Relaxed structures: NpPd2Ge2

Films of NpPd2Ge2 with (100) faces were cut to different thicknesses. Each has the bulk's composition, and bare surfaces. Indices refer to the conventional cell of the ordered crystal (I4/mmm). The in-plane lattice was held at the bulk's, and all atoms relaxed.

The (100) surface of NpPd2Ge2 (I4/mmm), 6.2 Å film, spin-polarized, relaxed in PBEsol:
15
Lattice="10.4698 0 0 0 4.1129 0 0 0 17.1125" pbc="T T F"
Ge 1.255 2.056 6.325
Ge 9.215 2.056 6.325
Pd 2.486 0 6.633
Pd 7.984 0 6.633
Np 5.235 2.056 6.762
Np 0 0 8.556
Ge 3.979 0 8.556
Ge 6.491 0 8.556
Pd 2.503 2.056 8.556
Pd 7.967 2.056 8.556
Np 5.235 2.056 10.35
Pd 2.486 0 10.479
Pd 7.984 0 10.479
Ge 1.255 2.056 10.788
Ge 9.215 2.056 10.788

The (100) surface of NpPd2Ge2 (I4/mmm), 6.2 Å film, spin-polarized, relaxed in LDA:
15
Lattice="10.3481 0 0 0 4.0802 0 0 0 17.1125" pbc="T T F"
Ge 1.24 2.04 6.325
Ge 9.109 2.04 6.325
Pd 2.45 0 6.655
Pd 7.898 0 6.655
Np 5.174 2.04 6.798
Np 0 0 8.556
Ge 3.93 0 8.556
Ge 6.418 0 8.556
Pd 2.455 2.04 8.556
Pd 7.893 2.04 8.556
Np 5.174 2.04 10.315
Pd 2.45 0 10.458
Pd 7.898 0 10.458
Ge 1.24 2.04 10.788
Ge 9.109 2.04 10.788
